Relaxed structures: AuSn4

In AuSn4, a fraction x of the Au atoms was replaced by In. Every composition used one cell of 10 atoms with 2 of these sites, and the atoms and the lattice relaxed.

InAuSn8 (C222), unstable to distortion according to a learned potential, relaxed in LDA (VASP):
{"group": "C222", "cell": {"a": 6.516, "b": 11.815, "c": 6.652}, "sites": [["Au", "2c", 0, 0.5, 0.5], ["In", "2a", 0, 0, 0], ["Sn", "8l", 0.1443, 0.3626, 0.1769], ["Sn", "8l", 0.1687, 0.1333, 0.6525]]}

InSn4 (Ccce), unstable to distortion according to a learned potential, relaxed in PBE (GPAW):
{"group": "Ccce", "origin": 2, "cell": {"a": 6.624, "b": 12.564, "c": 6.979}, "sites": [["In", "4b", 0, 0.25, 0.75], ["Sn", "16i", 0.1317, 0.103, 0.0734]]}
